ReAlSn (P4/nmm)

ReAlSn was built from ReAlSi (P4/nmm) by replacing Si by Sn.

How was it computed?
Structure relaxed by r2SCAN in the program VASP. Also run on that structure: the hybrid HSE06 (VASP). Relaxed separately: PBEsol (VASP) and the machine-learned potential PET-OMAD-S.

Computing times, on virtual CPUs of a shared AMD EPYC server
Method | k-points | One run
r2SCAN (VASP) | 11×11×5 | 2.2 min on 1 CPU
PBEsol (VASP) | 11×11×5 | 74 s on 1 CPU
LAK (VASP) | 11×11×5 | 3.8 min on 1 CPU
r2SCAN-L (VASP) | 11×11×5 | 1.9 min on 1 CPU
HSE06 (VASP) | 6×6×3 | 7.3 min on 16 CPUs
PET-OMAD-S | n/a | under 1 s on 1 CPU
One run is the wall time to compute the 6-atom cell from scratch, at fixed geometry with those k-points, plus any analysis of its bands, orbitals and charges, which differs between methods.

Spin-orbit coupling is left out of the properties listed below, though the crystal holds Re.

Where are the atoms?
The crystal is tetragonal (P4/nmm). Its primitive cell in extended XYZ format, in Å:
6
Lattice="3.3817 0 0 0 3.3817 0 0 0 8.7367" pbc="T T T"
Al 1.691 0 5.016
Al 0 1.691 3.721
Sn 1.691 0 7.788
Sn 0 1.691 0.948
Re 1.691 0 2.351
Re 0 1.691 6.386

What does the calculation predict?
Property | Method and value
Band gap (eV) | r2SCAN gives 0.27, HSE06 gives 0.67, PBEsol gives 0.03
Formation energy (eV/atom) | r2SCAN gives 0.015, PBEsol gives −0.003, PET-OMAD-S gives 0.008
Volume per atom (Å³) | r2SCAN gives 16.65, PBEsol gives 16.52, PET-OMAD-S gives 16.49
Bulk modulus (GPa) | PBEsol gives 166, PET-OMAD-S gives 161
Shear modulus (GPa) | PBEsol gives 110, PET-OMAD-S gives 103
Debye temperature from elasticity (K) | PBEsol gives 407, PET-OMAD-S gives 395
Highest TO phonon at Γ (cm⁻¹) | r2SCAN gives 410, PBEsol gives 402, PET-OMAD-S gives 394

What is known of its stability?
At 0 K, r2SCAN finds no imaginary vibration at the zone centre.